Computed properties of Co2Ni2PtCuAl6 (Pmm2)

Co2Ni2PtCuAl6 was modelled from Co2Ni3CuAl6 (Pmm2; itself made from NiAl by substitution) by replacing 33.3% of the Ni by Pt in an ordered pattern.

Method
Structure relaxed by PBEsol in the program VASP. Also run on that structure: r2SCAN (VASP). Relaxed separately: the machine-learned potential PET-OMat-S.

Computing times, on virtual CPUs of a shared server
Method | k-points | One run
PBEsol (VASP) | 12×8×3 | 3.4 min on 8 CPUs
r2SCAN (VASP) | 12×8×3 | 10 min on 12 CPUs
PET-OMat-S | n/a | under 1 s on 1 CPU
One run is the wall time to compute the 12-atom cell from scratch, at fixed geometry with those k-points, plus any analysis of its bands, orbitals and charges, which differs between methods.

The spins were started parallel, and another order may lie lower.

Structure
The crystal is orthorhombic, Pmm2 (No. 25), with a = 2.945 Å, b = 4.081 Å, c = 12.226 Å. Its sites are Al 1d (1/2, 1/2, 0.0006), 1c (1/2, 0, 0.1547), 1d (1/2, 1/2, 0.3288), 1c (1/2, 0, 0.5059), 1d (1/2, 1/2, 0.6678), 1c (1/2, 0, 0.8414); Co 1a (0, 0, 0.9977), 1b (0, 1/2, 0.1644); Pt 1a (0, 0, 0.3313); Ni 1b (0, 1/2, 0.4995), 1b (0, 1/2, 0.8338); Cu 1a (0, 0, 0.6742).

Properties
Formation energy (eV/atom): PBEsol gives −0.620, PET-OMat-S gives −0.603
Spin moment per atom (μB): PBEsol gives 0.08, r2SCAN gives 0.13
Volume per atom (Å³): PBEsol gives 12.25, PET-OMat-S gives 12.60
Bulk modulus (GPa): PET-OMat-S gives 156

It has no band gap in PBEsol, and the states at the Fermi level are mainly Co d and Ni d. The force field EAM has no result, as it relaxes the crystal to another structure.

Stability
At 0 K, PET-OMat-S finds no imaginary vibration in a supercell of 48 atoms. Its PBEsol energy of mixing from Co2Ni3CuAl6 and Co2Pt3CuAl6 in the Pmm2 structure is +10 meV/atom.